Nb6Co2BiSb (Pm)

This crystal was modelled from Zr3CoBi (P21/m) by replacing Zr by Nb, then replacing 50% of the Bi by Sb in an ordered pattern.

How was it computed?
Structure relaxed by r2SCAN in our DFT code. Relaxed separately: the hybrid HSE06 (our DFT code) and PBEsol (our DFT code).

Computing times, on virtual CPUs of a shared AMD EPYC server
Method | k-points | One run
r2SCAN (our DFT code) | 5×8×5 | 3 min on 1 CPU
PBEsol (our DFT code) | 5×8×5 | 1.7 min on 1 CPU
mBEEF (VASP) | 5×8×5 | not given
r2SCAN+rVV10 (our DFT code) | 5×8×5 | 1.9 min on 1 CPU
HSE06 (our DFT code) | 5×8×5 | 1.8 min on 8 CPUs
One run is the wall time to compute the 10-atom cell from scratch, at fixed geometry with those k-points, plus any analysis of its bands, orbitals and charges, which differs between methods.

The properties listed below are for a state with no moment on Co. HSE06 tends to make a metal's bands too wide and its moments too large, so a GGA is often nearer to measurement. The density of states is a broadened average over interpolated bands, and can be 20% or more from the value at the Fermi level itself. The k-mesh alone can make changes of about 3% in the density of states, so its trend here is hardly resolved.

Where are the atoms?
data_Nb6Co2BiSb
_symmetry_space_group_name_H-M 'Pm'
_symmetry_Int_Tables_number 6
_cell_length_a 7.239
_cell_length_b 3.68
_cell_length_c 7.475
_cell_angle_alpha 90
_cell_angle_beta 113.96
_cell_angle_gamma 90
loop_
_atom_site_label
_atom_site_fract_x
_atom_site_fract_y
_atom_site_fract_z
Co1 0.0915 0.5 0.5949
Co2 0.9127 0 0.4041
Nb1 0.0056 0.5 0.2006
Nb2 0.9814 0 0.7915
Nb3 0.3284 0.5 0.9264
Nb4 0.6689 0 0.0675
Nb5 0.7022 0.5 0.4208
Nb6 0.3083 0 0.5899
Sb1 0.6619 0.5 0.7815
Bi1 0.339 0 0.2229

What does the calculation predict?
Property | r2SCAN | HSE06 | PBEsol
Formation energy (eV/atom) | −0.036 | 0.017 | −0.065
Volume per atom (Å³) | 18.20 | 17.87 | 17.74
Bulk modulus (GPa) | 148 | n/a | 156
Density of states within 0.4 eV of E_F (states/eV per atom) | 0.71 | 0.47 | 0.81

It has no band gap in r2SCAN, and the states at the Fermi level are mainly Nb d and Co d. It has none in HSE06 either.

What is known of its stability?
At 0 K, PBEsol finds no imaginary vibration at the zone centre.